Relaxed structures: Mg4La2AuAg

Films of Mg4La2AuAg with (110) faces were cut to different thicknesses. Each has the bulk's composition, and bare surfaces. Indices refer to the conventional cell of the ordered crystal (Amm2). The in-plane lattice was held at the bulk's, and all atoms relaxed.

Mg4La2AuAg (Amm2), relaxed in r2SCAN:
{"group": "Amm2", "cell": {"a": 8.189, "b": 4.623, "c": 10.563}, "sites": [["Ag", "2a", 0, 0, 0.2888], ["Au", "2b", 0.5, 0, 0.8303], ["La", "2a", 0, 0, 0.0016], ["La", "2b", 0.5, 0, 0.1186], ["Mg", "4c", 0.1971, 0, 0.7096], ["Mg", "4c", 0.308, 0, 0.409]]}

Mg4La2AuAg (Amm2), relaxed in PBEsol:
{"group": "Amm2", "cell": {"a": 8.105, "b": 4.561, "c": 10.468}, "sites": [["Ag", "2a", 0, 0, 0.2874], ["Au", "2b", 0.5, 0, 0.8317], ["La", "2a", 0, 0, 0.9994], ["La", "2b", 0.5, 0, 0.1208], ["Mg", "4c", 0.1964, 0, 0.7073], ["Mg", "4c", 0.3073, 0, 0.4114]]}

The (110) surface of Mg4La2AuAg (Amm2), 4.0 Å film, relaxed in r2SCAN:
16
Lattice="10.5633 0 0 0 9.4042 0 0 0 16.5489" pbc="T T F"
La 6.043 0.523 6.472
Mg 4.733 3.758 6.771
La 10.467 3.744 6.983
Mg 9.725 0.055 7.628
Mg 1.848 7.358 7.631
Mg 2.309 1.225 7.898
Ag 9.551 6.707 8.021
Au 7.893 2.068 8.132
Au 2.611 3.943 8.417
Ag 4.269 8.708 8.528
Mg 7.591 4.785 8.65
Mg 4.443 5.955 8.92
Mg 7.13 8.057 8.918
La 5.185 2.267 9.566
Mg 10.014 2.253 9.778
La 0.762 5.487 10.077

The (110) surface of Mg4La2AuAg (Amm2), 4.0 Å film, relaxed in PBEsol:
16
Lattice="10.468 0 0 0 9.3001 0 0 0 16.5489" pbc="T T F"
La 5.971 0.574 6.455
Mg 4.768 3.814 6.745
La 10.258 3.662 7.049
Mg 9.71 0.034 7.552
Mg 1.867 7.083 7.597
Mg 2.287 1.238 7.759
Ag 9.444 6.619 8.078
Au 7.789 1.935 8.236
Au 2.555 4.009 8.313
Ag 4.21 8.625 8.471
Mg 7.521 4.706 8.79
Mg 4.476 5.91 8.996
Mg 7.101 8.161 8.952
La 5.024 2.282 9.5
Mg 10.002 2.13 9.804
La 0.737 5.371 10.093

The (110) surface of Mg4La2AuAg (Amm2), 6.0 Å film, relaxed in r2SCAN:
24
Lattice="10.5633 0 0 0 9.4042 0 0 0 18.5365" pbc="T T F"
Mg 2.279 6.886 6.612
Mg 4.21 2.118 6.657
Ag 8.565 7.944 7.103
La 1.126 3.666 7.544
La 5.444 8.326 7.451
Au 8.806 3.54 7.731
Mg 2.116 0.25 7.912
Mg 4.377 4.955 8.008
Mg 9.49 0.927 8.111
Mg 7.469 5.75 8.436
Au 3.399 2.44 9.268
La 6.532 2.44 9.268
Ag 3.076 7.142 9.268
La 10.528 7.142 9.268
Mg 7.469 8.534 10.1
Mg 9.49 3.952 10.425
Mg 4.377 9.329 10.529
Mg 2.116 4.63 10.624
Au 8.806 1.34 10.806
La 1.126 1.213 10.992
La 5.444 5.958 11.085
Ag 8.565 6.34 11.433
Mg 4.21 2.762 11.879
Mg 2.279 7.398 11.925

The (110) surface of Mg4La2AuAg (Amm2), 6.0 Å film, relaxed in PBEsol:
24
Lattice="10.468 0 0 0 9.3001 0 0 0 18.5365" pbc="T T F"
Mg 4.204 2.1 6.646
Mg 2.227 6.802 6.608
Ag 8.417 7.911 7.194
La 5.341 8.226 7.486
La 1.15 3.629 7.583
Au 8.743 3.519 7.725
Mg 2.09 0.251 7.912
Mg 4.362 4.898 8.007
Mg 9.451 0.939 8.135
Mg 7.39 5.688 8.456
Au 3.4 2.413 9.268
La 6.494 2.413 9.268
Ag 3.037 7.063 9.268
La 10.435 7.063 9.268
Mg 7.39 8.437 10.081
Mg 9.451 3.887 10.402
Mg 4.362 9.227 10.53
Mg 2.09 4.574 10.625
Au 8.743 1.306 10.812
La 1.15 1.196 10.954
La 5.341 5.899 11.05
Ag 8.417 6.214 11.343
Mg 4.204 2.726 11.891
Mg 2.227 7.323 11.929

The (110) surface of Mg4La2AuAg (Amm2), 8.0 Å film, relaxed in r2SCAN:
32
Lattice="10.5633 0 0 0 9.4042 0 0 0 20.524" pbc="T T F"
Mg 2.199 6.842 6.61
Mg 4.26 2.035 6.689
Ag 8.517 8.087 7.323
La 5.368 8.216 7.268
La 1.178 3.603 7.398
Au 8.795 3.461 7.629
Mg 2.14 0.251 7.942
Mg 4.34 4.949 7.945
Mg 9.594 0.982 8.414
Mg 7.488 5.709 8.35
Au 3.445 2.527 9.275
Ag 3.028 7.204 9.268
La 6.556 2.476 9.366
La 10.545 7.073 9.409
Mg 7.478 8.513 10.008
Mg 9.643 3.756 10.214
Mg 4.361 9.396 10.31
Mg 2.196 4.639 10.516
La 5.263 6.08 11.116
Au 8.727 1.221 11.249
La 1.274 1.272 11.158
Ag 8.31 5.949 11.256
Mg 4.313 2.766 12.11
Mg 2.206 7.443 12.174
Mg 7.421 3.498 12.582
Mg 9.622 8.203 12.579
Au 3.513 0.287 12.895
La 6.46 0.145 13.126
Ag 3.236 5.065 13.202
La 0.087 4.936 13.256
Mg 9.542 1.713 13.835
Mg 7.481 6.31 13.914

The (110) surface of Mg4La2AuAg (Amm2), 8.0 Å film, relaxed in PBEsol:
32
Lattice="10.468 0 0 0 9.3001 0 0 0 20.524" pbc="T T F"
Mg 2.162 6.763 6.627
Mg 4.237 2.031 6.685
Ag 8.431 7.982 7.335
La 5.305 8.136 7.362
La 1.174 3.563 7.477
Au 8.695 3.396 7.599
Mg 2.118 0.253 7.973
Mg 4.321 4.896 7.976
Mg 9.516 0.954 8.417
Mg 7.419 5.635 8.369
Au 3.425 2.491 9.295
Ag 3.003 7.117 9.283
La 6.499 2.438 9.37
La 10.454 7.005 9.407
Mg 7.41 8.401 10.003
Mg 9.554 3.716 10.176
Mg 4.32 9.29 10.348
Mg 2.176 4.605 10.522
La 5.22 6.002 11.117
Au 8.659 1.215 11.229
La 1.265 1.269 11.154
Ag 8.237 5.89 11.241
Mg 4.282 2.753 12.107
Mg 2.185 7.372 12.155
Mg 9.555 8.111 12.548
Mg 7.352 3.454 12.552
Au 3.461 0.31 12.925
La 6.408 0.144 13.047
La 0.071 4.87 13.162
Ag 3.197 5.024 13.189
Mg 9.471 1.675 13.839
Mg 7.396 6.243 13.897

The (110) surface of Mg4La2AuAg (Amm2), 9.9 Å film, relaxed in r2SCAN:
40
Lattice="10.5633 0 0 0 9.4042 0 0 0 22.5116" pbc="T T F"
Mg 4.271 2.089 6.628
Mg 2.232 6.823 6.578
La 1.187 3.567 7.319
La 5.318 8.271 7.293
Ag 8.402 8.211 7.378
Au 8.816 3.515 7.628
Mg 2.18 0.255 7.997
Mg 4.318 4.953 7.989
Mg 7.427 5.727 8.383
Mg 9.652 1.007 8.485
La 6.546 2.364 9.224
La 0.006 6.987 9.19
Au 3.453 2.489 9.258
Ag 3.07 7.199 9.283
Mg 7.471 8.528 10.061
Mg 9.645 3.788 10.195
Mg 2.18 4.627 10.463
Mg 4.373 9.369 10.471
La 1.294 1.309 11.256
Au 8.751 1.309 11.256
La 5.285 6.011 11.256
Ag 8.322 6.011 11.256
Mg 4.373 2.652 12.041
Mg 2.18 7.394 12.049
Mg 9.645 8.234 12.317
Mg 7.471 3.493 12.45
Ag 3.07 4.822 13.229
Au 3.453 0.128 13.253
La 6.546 0.253 13.288
La 0.006 5.034 13.321
Mg 9.652 1.61 14.027
Mg 7.427 6.294 14.129
Mg 2.18 2.362 14.515
Mg 4.318 7.068 14.522
Au 8.816 8.506 14.884
Ag 8.402 3.81 15.134
La 5.318 3.751 15.218
La 1.187 8.454 15.192
Mg 4.271 0.528 15.883
Mg 2.232 5.198 15.933

The (110) surface of Mg4La2AuAg (Amm2), 9.9 Å film, relaxed in PBEsol:
40
Lattice="10.468 0 0 0 9.3001 0 0 0 22.5116" pbc="T T F"
Mg 4.257 2.066 6.644
Mg 2.192 6.746 6.603
La 1.196 3.525 7.403
Ag 8.309 8.106 7.414
La 5.251 8.176 7.377
Au 8.742 3.46 7.644
Mg 2.143 0.239 8.029
Mg 4.304 4.889 8.025
Mg 7.353 5.652 8.414
Mg 9.574 0.977 8.503
La 6.502 2.33 9.25
La 10.458 6.898 9.215
Au 3.434 2.449 9.276
Ag 3.029 7.103 9.295
Mg 7.386 8.42 10.079
Mg 9.577 3.744 10.207
Mg 2.149 4.576 10.489
Mg 4.344 9.256 10.489
La 1.295 1.294 11.256
Au 8.68 1.294 11.256
La 5.22 5.944 11.256
Ag 8.237 5.944 11.256
Mg 4.344 2.632 12.023
Mg 2.149 7.312 12.023
Mg 9.577 8.144 12.305
Mg 7.386 3.468 12.433
Au 3.434 0.139 13.235
Ag 3.029 4.785 13.217
La 6.502 0.258 13.262
La 10.458 4.99 13.297
Mg 9.574 1.611 14.008
Mg 7.353 6.236 14.097
Mg 2.143 2.349 14.483
Mg 4.304 6.999 14.487
Au 8.742 8.428 14.868
La 5.251 3.712 15.135
Ag 8.309 3.782 15.098
La 1.196 8.363 15.108
Mg 4.257 0.522 15.867
Mg 2.192 5.142 15.909
